Relaxed structures: Y2TaNbO8

One point defect at a time was put into Y2TaNbO8: O vacancy (site 2 of 4); Y vacancy (site 2 of 2); Nb interstitial. The perfect cell has 24 atoms. Its lattice was held, and the atoms relaxed.

A neutral O vacancy (site 2 of 4) in Y2TaNbO8 (C2), 24-atom cell, relaxed in PBEsol (VASP):
23
Lattice="5.4498 -2.7733 2.6343 -5.4498 -2.7733 2.6343 0 -4.5468 -5.2685" pbc="T T T"
O -2.227 -6.008 -3.483
Y -4.011 -7.322 -2.617
Ta 1.081 -7.318 -2.603
Nb -1.119 -4.825 -2.613
O 2.266 -6.098 -1.832
O -0.329 -6.082 -1.373
O 0.312 -8.574 -1.315
O 5.137 -6.419 -1.299
O 0.333 -3.524 -1.345
O -3.125 -6.178 -0.85
O 3.173 -3.676 -0.813
Y -1.437 -7.585 0.018
Ta -4.352 -5.044 0.006
Y 1.429 -5.02 0.01
Y -1.446 -2.54 -0.036
O 3.162 -6.349 0.793
O -3.156 -3.867 0.823
O 0.332 -6.6 1.337
O 5.132 -3.773 1.298
O -0.344 -4.008 1.382
O 2.282 -3.916 1.793
Nb -1.108 -5.274 2.661
O -2.325 -4.119 3.464

A neutral Y vacancy (site 2 of 2) in Y2TaNbO8 (C2), 24-atom cell, spin-polarized, relaxed in PBEsol (VASP):
23
Lattice="5.4498 -2.7733 2.6343 -5.4498 -2.7733 2.6343 0 -4.5468 -5.2685" pbc="T T T"
O -0.231 -3.57 -3.801
O -2.293 -5.974 -3.484
Y -4.045 -7.262 -2.626
Nb -1.13 -4.797 -2.634
O 2.299 -6.266 -1.7
O -0.231 -6.023 -1.468
O 0.324 -3.521 -1.291
O -3.151 -6.101 -0.934
O 2.998 -3.508 -0.701
Ta -4.353 -5.076 0.038
Y 1.405 -5.105 -0.008
Y -1.417 -2.523 0
O -3.148 -3.837 0.841
O 3.157 -6.393 0.85
O -0.323 -4.037 1.319
O 5.127 -3.783 1.316
O 0.324 -1.526 1.291
O 0.347 -6.505 1.491
O 2.302 -3.983 1.794
Nb -0.974 -5.297 2.634
Ta 1.096 -2.744 2.596
O -2.452 -4.312 3.336
O 0.347 -4.088 3.778

A neutral Nb interstitial in Y2TaNbO8 (C2), 24-atom cell, spin-polarized, relaxed in PBEsol (VASP):
25
Lattice="5.4498 -2.7733 2.6343 -5.4498 -2.7733 2.6343 0 -4.5468 -5.2685" pbc="T T T"
O 0.326 -5.984 -3.871
O -2.327 -5.909 -3.386
Nb -1.032 -4.832 -2.613
O 2.295 -6.233 -1.769
O -2.247 -3.642 -1.604
O -0.319 -6.168 -1.271
O 0.394 -3.603 -1.338
O 5.131 -6.253 -1.23
O -3.18 -6.335 -0.879
Y -1.452 -7.839 -0.039
Ta -4.417 -5.047 0
Nb -1.781 -5.047 0
Y 1.531 -5.047 0
Y -1.452 -2.255 0.039
O -3.18 -3.759 0.879
O 5.131 -3.841 1.23
O 0.394 -6.49 1.338
O -0.319 -3.926 1.271
O -2.247 -6.451 1.604
O 2.295 -3.861 1.769
Nb -1.032 -5.261 2.613
Y -4.005 -2.773 2.634
Ta 1.031 -2.773 2.634
O -2.327 -4.184 3.387
O 0.326 -4.11 3.872
